Crystal record: Pb2SnHf3O9 (P-3m1)

Pb2SnHf3O9 was modelled from Pb2SnTi3O9 (P-3m1; itself made from PbTiO3 by substitution) by replacing Ti by Hf.

Our DFT code relaxed the cell in r2SCAN, with our DFT code's soft PAW datasets, plane waves to 500 eV, Gaussian smearing of 0.1 eV. That geometry also served for the hybrid HSEsol (our DFT code). A copy was also relaxed with PBEsol (our DFT code).

Computing times, on virtual CPUs of a shared Intel Xeon (Granite Rapids) server
Method | k-points | One run
r2SCAN (our DFT code) | 7×7×5 | 1.8 min on 2 CPUs
r2SCAN (VASP) | 7×7×5 | not given
PBEsol (our DFT code) | 7×7×5 | 2.6 min on 1 CPU
r2SCAN+rVV10 (our DFT code) | 7×7×5 | 2 min on 1 CPU
HSEsol (our DFT code) | 4×4×3 | 73 s on 6 CPUs
One run is the wall time to compute the 15-atom cell from scratch, at fixed geometry with those k-points, plus any analysis of its bands, orbitals and charges, which differs between methods.

A machine-learned potential finds that this structure, once disturbed, distorts and gains at least 60 meV per atom. The HSEsol k-mesh misses a band edge, which was reached by a step of 0.37 eV along the r2SCAN bands. Spin-orbit coupling is left out of the properties listed below, though the crystal holds Pb.

data_Pb2SnHf3O9
_symmetry_space_group_name_H-M 'P-3m1'
_symmetry_Int_Tables_number 164
_cell_length_a 5.842
_cell_length_b 5.842
_cell_length_c 7.166
_cell_angle_alpha 90
_cell_angle_beta 90
_cell_angle_gamma 120
loop_
_atom_site_label
_atom_site_fract_x
_atom_site_fract_y
_atom_site_fract_z
O1 0.3275 0.1637 0.1721
O2 0 0.5 0.5
Hf1 0.6667 0.3333 0.3233
Hf2 0 0 0
Sn1 0 0 0.5
Pb1 0.3333 0.6667 0.2019

Method | Band gap (eV) | Formation energy (eV/atom) | Volume per atom (Å³) | Harmonic-mean electron mass (m_e)
r2SCAN | 2.60 | −2.659 | 14.12 | 0.295
HSEsol | 3.12 | n/a | n/a | n/a
PBEsol | 2.11 | −2.499 | 13.98 | 0.270

In r2SCAN the gap is direct; the valence edge is mainly O p; the conduction edge is mainly Pb p and Sn p.

At 0 K, PBEsol finds it unstable, with imaginary vibration at the zone centre (down to 144i cm⁻¹).